Relaxed structures: Ca3Ga4Si2

Films of Ca3Ga4Si2 were cut with (001) or (110) faces. Each has the bulk's composition, and bare surfaces. Indices refer to the conventional cell of the ordered crystal (C2/m). The in-plane lattice was held at the bulk's, and all atoms relaxed.

Ca3Ga4Si2 (C2/m), relaxed in r2SCAN+D3(BJ)-ATM:
{"group": "C2/m", "cell": {"a": 11.317, "b": 4.138, "c": 8.374, "beta": 97.78}, "sites": [["Ca", "2a", 0, 0, 0], ["Ca", "4i", 0.1684, 0.5, 0.6648], ["Ga", "4i", 0.0481, 0, 0.3806], ["Ga", "4i", 0.2321, 0.5, 0.0634], ["Si", "4i", 0.1145, 0.5, 0.279]]}

The (001) surface of Ca3Ga4Si2 (C2/m), 16.5 Å film, relaxed in r2SCAN:
18
Lattice="6.0629 0.0221 0 -1.437 3.897 0 0 0 27.5039" pbc="T T F"
Ga 3.522 3.512 6.419
Ca 0.272 2.314 6.746
Si 3.222 1.188 7.224
Ga 1.689 0.623 9.036
Ca 3.332 3.442 9.579
Ga 0.382 2.354 10.074
Si 4.995 1.842 11.908
Ca 1.916 0.707 12.361
Ga 3.48 3.497 12.775
Ga 2.165 3.012 14.729
Ca 5.165 1.905 15.143
Si 2.086 0.769 15.596
Ga 0.636 0.235 17.43
Ca 2.312 3.066 17.925
Ga -0.671 1.966 18.468
Si 3.86 1.423 20.28
Ca 0.746 0.275 20.758
Ga 2.123 2.996 21.085

The (001) surface of Ca3Ga4Si2 (C2/m), 16.5 Å film, relaxed in PBEsol:
18
Lattice="5.9854 0 0 -1.4328 3.8858 0 0 0 27.5039" pbc="T T F"
Ga 3.612 3.539 6.5
Ca 0.397 2.353 6.81
Si 3.292 1.214 7.282
Ga 1.732 0.639 9.064
Ca 3.346 3.441 9.623
Ga 0.442 2.37 10.123
Si 4.96 1.829 11.935
Ca 1.904 0.702 12.388
Ga 3.407 3.463 12.756
Ga 2.142 2.997 14.748
Ca 5.078 1.872 15.116
Si 2.021 0.745 15.569
Ga 0.554 0.204 17.381
Ca 2.202 3.019 17.88
Ga 5.25 1.936 18.44
Si 3.689 1.36 20.222
Ca 0.599 0.221 20.694
Ga 1.936 2.921 21.004

The (001) surface of Ca3Ga4Si2 (C2/m), 16.5 Å film, relaxed in r2SCAN+D3(BJ)-ATM:
18
Lattice="6.0252 0.0163 0 -1.4317 3.8828 0 0 0 27.5039" pbc="T T F"
Ga 3.528 3.506 6.448
Ca 0.3 2.316 6.771
Si 3.232 1.192 7.257
Ga 1.7 0.627 9.059
Ca 3.327 3.432 9.601
Ga 0.395 2.351 10.095
Si 4.97 1.832 11.917
Ca 1.91 0.704 12.37
Ga 3.458 3.481 12.779
Ga 2.145 2.996 14.724
Ca 5.125 1.89 15.134
Si 2.065 0.762 15.587
Ga 0.614 0.227 17.409
Ca 2.276 3.045 17.903
Ga -0.69 1.951 18.445
Si 3.803 1.402 20.247
Ca 0.71 0.262 20.733
Ga 2.075 2.971 21.056

The (110) surface of Ca3Ga4Si2 (C2/m), 7.8 Å film, relaxed in r2SCAN:
18
Lattice="8.4119 0.08 0 -0.7983 6.0105 0 0 0 19.8725" pbc="T T F"
Si 2.297 0.637 6.5
Ca 5.255 1.165 6.714
Ga 0.142 1.528 6.864
Ga 4.615 4.164 7.639
Ca 7.703 4.57 7.936
Ga 2.383 5.189 8.156
Ga 7.411 1.479 9.03
Ca 2.305 2.087 9.305
Si 5.425 2.785 9.497
Si 1.349 4.905 10.376
Ca 4.469 5.603 10.568
Ga 0.161 0.2 10.843
Ga 4.391 2.501 11.717
Ca 7.482 3.2 11.936
Ga 2.159 3.526 12.233
Ga 7.43 0.152 13.008
Ca 2.317 0.515 13.158
Si 5.275 1.042 13.373

The (110) surface of Ca3Ga4Si2 (C2/m), 7.8 Å film, relaxed in PBEsol:
18
Lattice="8.355 0.0002 0 -0.8491 5.9249 0 0 0 19.8725" pbc="T T F"
Si 2.332 0.696 6.512
Ca 5.252 1.1 6.743
Ga 0.222 1.676 6.914
Ga 4.531 4.029 7.622
Ca 7.58 4.487 7.994
Ga 2.271 5.035 8.106
Ga 7.334 1.364 9.021
Ca 2.306 2.032 9.353
Si 5.356 2.685 9.502
Si 1.3 4.823 10.371
Ca 4.35 5.476 10.52
Ga 0.172 0.219 10.852
Ga 4.386 2.473 11.767
Ca 7.432 3.021 11.878
Ga 2.125 3.479 12.25
Ga 6.434 5.831 12.958
Ca 2.254 0.483 13.13
Si 5.174 0.887 13.361

The (110) surface of Ca3Ga4Si2 (C2/m), 7.8 Å film, relaxed in r2SCAN+D3(BJ)-ATM:
18
Lattice="8.3737 0.0598 0 -0.8088 5.9707 0 0 0 19.8725" pbc="T T F"
Si 2.291 0.636 6.502
Ca 5.24 1.147 6.711
Ga 0.148 1.539 6.871
Ga 4.583 4.12 7.642
Ca 7.653 4.525 7.945
Ga 2.356 5.14 8.153
Ga 7.372 1.447 9.03
Ca 2.293 2.066 9.312
Si 5.392 2.748 9.499
Si 1.333 4.873 10.374
Ca 4.432 5.555 10.56
Ga 0.161 0.203 10.843
Ga 4.37 2.481 11.72
Ca 7.445 3.156 11.927
Ga 2.142 3.501 12.231
Ga 7.386 0.112 13.002
Ca 2.294 0.503 13.162
Si 5.243 1.014 13.37
